Relaxed structures: AgAlO2

In AgAlO2, one Ag atom in 8 was replaced by As, Nb or Ru. All runs used one cell of 32 atoms, in which the atoms and the lattice relaxed.

AgAlO2 (P63/mmc), relaxed in LDA (our DFT code):
{"group": "P6_3/mmc", "cell": {"a": 2.849, "c": 12.059}, "sites": [["Ag", "2c", "1/3", "2/3", 0.25], ["Al", "2a", 0, 0, 0], ["O", "4f", "1/3", "2/3", 0.0788]]}

As substituting for Ag in AgAlO2 (P63/mmc), 1 in 8, relaxed in r2SCAN (our DFT code):
{"group": "P-6m2", "cell": {"a": 5.739, "c": 12.316}, "sites": [["Ag", "1f", "2/3", "1/3", 0.5], ["Ag", "3j", 0, 0.5, 0], ["Ag", "3k", 0.1666, 0.3332, 0.5], ["Al", "2h", "1/3", "2/3", 0.2505], ["Al", "6n", 0.3339, 0.1669, 0.2509], ["As", "1a", 0, 0, 0], ["O", "2g", 0, 0, 0.1716], ["O", "2i", "2/3", "1/3", 0.3288], ["O", "6n", 0.1662, 0.3325, 0.3283], ["O", "6n", 0.5002, 0.0003, 0.1734]]}

As substituting for Ag in AgAlO2 (P63/mmc), 1 in 8, relaxed in PBEsol (VASP):
{"group": "P-6m2", "cell": {"a": 5.741, "c": 12.249}, "sites": [["Ag", "1f", "2/3", "1/3", 0.5], ["Ag", "3j", 0.5, 0, 0], ["Ag", "3k", 0.1667, 0.3333, 0.5], ["Al", "2h", "1/3", "2/3", 0.2506], ["Al", "6n", 0.3338, 0.1669, 0.2512], ["As", "1a", 0, 0, 0], ["O", "2g", 0, 0, 0.1717], ["O", "2i", "2/3", "1/3", 0.3296], ["O", "6n", 0.1664, 0.3328, 0.3293], ["O", "6n", 0.5002, 0.0003, 0.1728]]}

As substituting for Ag in AgAlO2 (P63/mmc), 1 in 8, relaxed in LDA (our DFT code):
{"group": "P-6m2", "cell": {"a": 5.678, "c": 12.127}, "sites": [["Ag", "1f", "2/3", "1/3", 0.5], ["Ag", "3j", 0.5, 0, 0], ["Ag", "3k", 0.1667, 0.3334, 0.5], ["Al", "2h", "1/3", "2/3", 0.2506], ["Al", "6n", 0.3337, 0.1669, 0.2512], ["As", "1a", 0, 0, 0], ["O", "2g", 0, 0, 0.1718], ["O", "2i", "2/3", "1/3", 0.3297], ["O", "6n", 0.1665, 0.333, 0.3295], ["O", "6n", 0.5002, 0.0003, 0.1725]]}

Nb substituting for Ag in AgAlO2 (P63/mmc), 1 in 8, spin-polarized, relaxed in r2SCAN (our DFT code):
{"group": "P-6m2", "cell": {"a": 5.77, "c": 12.386}, "sites": [["Ag", "1f", "2/3", "1/3", 0.5], ["Ag", "3j", 0.5002, 0.0004, 0], ["Ag", "3k", 0.1657, 0.3314, 0.5], ["Al", "2h", "1/3", "2/3", 0.2505], ["Al", "6n", 0.3385, 0.1693, 0.2531], ["Nb", "1a", 0, 0, 0], ["O", "2g", 0, 0, 0.1626], ["O", "2i", "2/3", "1/3", 0.332], ["O", "6n", 0.1637, 0.3273, 0.328], ["O", "6n", 0.5008, 0.0017, 0.178]]}

Nb substituting for Ag in AgAlO2 (P63/mmc), 1 in 8, spin-polarized, relaxed in PBEsol (VASP):
{"group": "P-6m2", "cell": {"a": 5.766, "c": 12.316}, "sites": [["Ag", "1f", "2/3", "1/3", 0.5], ["Ag", "3j", 0.5003, 0.0005, 0], ["Ag", "3k", 0.1656, 0.3313, 0.5], ["Al", "2h", "1/3", "2/3", 0.2504], ["Al", "6n", 0.3385, 0.1693, 0.2532], ["Nb", "1a", 0, 0, 0], ["O", "2g", 0, 0, 0.1618], ["O", "2i", "2/3", "1/3", 0.3327], ["O", "6n", 0.1638, 0.3276, 0.3287], ["O", "6n", 0.5008, 0.0016, 0.1771]]}

Nb substituting for Ag in AgAlO2 (P63/mmc), 1 in 8, spin-polarized, relaxed in LDA (our DFT code) (doubtful):
{"group": "P-6m2", "cell": {"a": 5.695, "c": 12.195}, "sites": [["Ag", "1f", "2/3", "1/3", 0.5], ["Ag", "3j", 0.5002, 0.0004, 0], ["Ag", "3k", 0.1657, 0.3315, 0.5], ["Al", "2h", "1/3", "2/3", 0.2505], ["Al", "6n", 0.3381, 0.1691, 0.2531], ["Nb", "1a", 0, 0, 0], ["O", "2g", 0, 0, 0.1627], ["O", "2i", "2/3", "1/3", 0.3326], ["O", "6n", 0.1641, 0.3283, 0.329], ["O", "6n", 0.5008, 0.0015, 0.1765]]}

Ru substituting for Ag in AgAlO2 (P63/mmc), 1 in 8, spin-polarized, relaxed in r2SCAN (our DFT code):
{"group": "P-6m2", "cell": {"a": 5.753, "c": 12.26}, "sites": [["Ag", "1f", "2/3", "1/3", 0.5], ["Ag", "3j", 0.5001, 0.0001, 0], ["Ag", "3k", 0.1661, 0.3323, 0.5], ["Al", "2h", "1/3", "2/3", 0.2496], ["Al", "6n", 0.3355, 0.1677, 0.25], ["O", "2g", 0, 0, 0.1653], ["O", "2i", "2/3", "1/3", 0.3292], ["O", "6n", 0.1649, 0.3299, 0.3273], ["O", "6n", 0.5003, 0.0006, 0.1739], ["Ru", "1a", 0, 0, 0]]}

Ru substituting for Ag in AgAlO2 (P63/mmc), 1 in 8, spin-polarized, relaxed in PBEsol (VASP):
{"group": "P-6m2", "cell": {"a": 5.755, "c": 12.186}, "sites": [["Ag", "1f", "2/3", "1/3", 0.5], ["Ag", "3j", 0.5001, 0.0002, 0], ["Ag", "3k", 0.166, 0.3321, 0.5], ["Al", "2h", "1/3", "2/3", 0.2496], ["Al", "6n", 0.3357, 0.1678, 0.25], ["O", "2g", 0, 0, 0.1641], ["O", "2i", "2/3", "1/3", 0.33], ["O", "6n", 0.1648, 0.3297, 0.328], ["O", "6n", 0.5003, 0.0006, 0.1732], ["Ru", "1a", 0, 0, 0]]}

Ru substituting for Ag in AgAlO2 (P63/mmc), 1 in 8, spin-polarized, relaxed in LDA (our DFT code):
{"group": "P-6m2", "cell": {"a": 5.686, "c": 12.06}, "sites": [["Ag", "1f", "2/3", "1/3", 0.5], ["Ag", "3j", 0.5, 0.0001, 0], ["Ag", "3k", 0.1662, 0.3325, 0.5], ["Al", "2h", "1/3", "2/3", 0.2497], ["Al", "6n", 0.3351, 0.1675, 0.2498], ["O", "2g", 0, 0, 0.1651], ["O", "2i", "2/3", "1/3", 0.3298], ["O", "6n", 0.1652, 0.3303, 0.3282], ["O", "6n", 0.5002, 0.0004, 0.1726], ["Ru", "1a", 0, 0, 0]]}
